Relaxed structures: Bi4Se5Te

Sheets with different numbers of (100) layers were taken from layered Bi4Se5Te, stacked as in the bulk. Indices refer to the conventional cell of the ordered crystal (C2/m). On the hexagonal axes of the simpler crystal in which Se and Te aren't told apart, (100) is of the type {0001}. Each sheet stands free in vacuum, and its atoms and in-plane lattice relaxed.

Bi4Se5Te (C2/m), relaxed in PBE+D3(BJ) (Quantum ESPRESSO):
{"group": "C2/m", "cell": {"a": 19.274, "b": 4.185, "c": 7.245, "beta": 97.21}, "sites": [["Bi", "4i", 0.1032, 0, 0.6937], ["Bi", "4i", 0.1074, 0.5, 0.2077], ["Se", "2d", 0, 0.5, 0.5], ["Se", "4i", 0.1838, 0.5, 0.8924], ["Se", "4i", 0.1891, 0, 0.3972], ["Te", "2a", 0, 0, 0]]}

A sheet of Bi4Se5Te (C2/m), 1 layer, relaxed in PBE+D3(BJ) (Quantum ESPRESSO):
10
Lattice="7.1962 0 0 0 4.158 0 0 0 20.2411" pbc="T T F"
Se 4.789 0 6.463
Se 1.226 2.079 6.587
Bi 5.963 2.079 8.038
Bi 2.459 0 8.136
Te 0 0 10.121
Se 3.598 2.079 10.121
Bi 4.737 0 12.105
Bi 1.233 2.079 12.203
Se 5.97 2.079 13.654
Se 2.407 0 13.778

A sheet of Bi4Se5Te (C2/m), 2 layers, relaxed in PBE+D3(BJ) (Quantum ESPRESSO):
20
Lattice="7.2169 0 0 0 4.1709 0 0 0 29.832" pbc="T T F"
Se 4.801 0 6.456
Se 1.234 2.085 6.582
Bi 5.98 2.085 8.02
Bi 2.467 0 8.126
Te 7.213 0 10.1
Se 3.616 2.085 10.107
Bi 4.756 0 12.086
Bi 1.239 2.085 12.16
Se 6 2.085 13.634
Se 2.408 0 13.738
Se 3.6 2.085 16.094
Se 0.009 0 16.198
Bi 4.769 0 17.672
Bi 1.252 2.085 17.746
Se 2.392 0 19.725
Te 6.012 2.085 19.732
Bi 3.541 2.085 21.706
Bi 0.029 0 21.812
Se 4.775 0 23.25
Se 1.207 2.085 23.376
